Orthorhombic Ca2Mg4PdPt3 from first principles

Ca2Mg4PdPt3 was derived from CaMg2Pt2 (I4/mmm) by replacing 25% of the Pt by Pd in an ordered pattern.

We optimised the atoms and lattice with plane-wave r2SCAN, keeping the symmetry. For comparison we relaxed it with PBEsol and the machine-learned potential PET-OMat-S.

Computing times, on virtual CPUs of a shared Intel Xeon server
Method | k-points | One run
r2SCAN | 6×6×6 | 2.3 min on 4 CPUs
PBEsol | 6×6×6 | 2.8 min on 2 CPUs
r2SCAN+SOC | 6×6×6 | 5.5 min on 4 CPUs
PET-OMat-S | n/a | under 1 s on 1 CPU
One run is the wall time to compute the 10-atom cell from scratch, at fixed geometry with those k-points, plus any analysis of its bands, orbitals and charges, which differs between methods.

The density of states is a broadened average over interpolated bands, and can be 20% or more from the value at the Fermi level itself.

Orthorhombic, Amm2 (No. 38), with a = 5.887 Å, b = 5.889 Å, c = 11.848 Å
Mg 8f (0.251, 0.252, 0.2492)
Ca 2a (0, 0, 0.0030), 2b (1/2, 0, 0.5013)
Pd 2a (0, 0, 0.3892)
Pt 2b (1/2, 0, 0.8905), 2b (1/2, 0, 0.1099), 2a (0, 0, 0.6093)

Property | Method and value
Formation energy (eV/atom) | r2SCAN gives −0.779, PBEsol gives −0.676, PET-OMat-S gives −0.740
Volume per atom (Å³) | r2SCAN gives 20.54, PBEsol gives 20.26, PET-OMat-S gives 21.06
Bulk modulus (GPa) | PBEsol gives 76, PET-OMat-S gives 69
Density of states within 0.4 eV of E_F (states/eV per atom) | r2SCAN gives 0.33, PBEsol gives 0.35
Shear modulus (GPa) | PBEsol gives 26, PET-OMat-S gives 23
Debye temperature from elasticity (K) | PBEsol gives 233, PET-OMat-S gives 221

It has no band gap in r2SCAN.

At 0 K, r2SCAN finds no imaginary vibration at the zone centre.